Crystal record: CaZrO3 (P4mm)

This crystal was built from PbTiO3 (P4mm) by replacing Ti by Zr, then replacing Pb by Ca.

Method
PBE: plane-wave DFT (Quantum ESPRESSO), gave the structure
G0W0@PBE: many-body GW (VASP), at the PBE geometry
MACE-MPA-0: machine-learned potential, relaxed for itself
mBJ: DFT with a model potential (VASP), at the PBE geometry

Computing times, on virtual CPUs of a shared server
Method | k-points | One run
PBE (Quantum ESPRESSO) | 6×6×6 | 2.9 min on 1 CPU
mBJ (VASP) | 6×6×6 | not given
HSE06@PBE (GPAW) | 4×4×4 | not given
G0W0@PBE (VASP) | 3×3×3 | not given
MACE-MPA-0 | n/a | under 1 s on 1 CPU
One run is the wall time to compute the 5-atom cell from scratch, at fixed geometry with those k-points, plus any analysis of its bands, orbitals and charges, which differs between methods.

A machine-learned potential finds that this structure, once disturbed, distorts and gains at least 113 meV per atom. The G0W0@PBE k-mesh misses a band edge, which was reached by a step of 0.32 eV along the PBE bands.

Structure
The crystal is tetragonal (P4mm). Its primitive cell in extended XYZ format, in Å:
5
Lattice="4.0522 0 0 0 4.0522 0 0 0 4.4422" pbc="T T T"
O 0 2.026 2.073
O 2.026 0 2.073
O 2.026 2.026 0.048
Zr 2.026 2.026 2.531
Ca 0 0 0.783

Ca has 4 O at 2.40 Å; Zr has 6 O at 1.96 to 2.48 Å.

Stability
At 0 K, PBE finds it unstable against strain.

Properties
Property | Method and value
Band gap (eV) | PBE gives 3.56, G0W0@PBE gives 4.94, mBJ gives 4.53
Formation energy (eV/atom) | PBE gives −3.158, MACE-MPA-0 gives −3.304
Volume per atom (Å³) | PBE gives 14.59, MACE-MPA-0 gives 15.31
Harmonic-mean electron mass (m_e) | PBE gives 0.702, mBJ gives 0.833
Highest TO phonon at Γ (cm⁻¹) | PBE gives 585, MACE-MPA-0 gives 614

In PBE the gap is indirect; the valence edge is mainly O p; the conduction edge is mainly Zr d.

Experiment
A sample of this composition has been made, with a cell that fits Pnma (quoted by Alay-e-Abbas et al., 2017).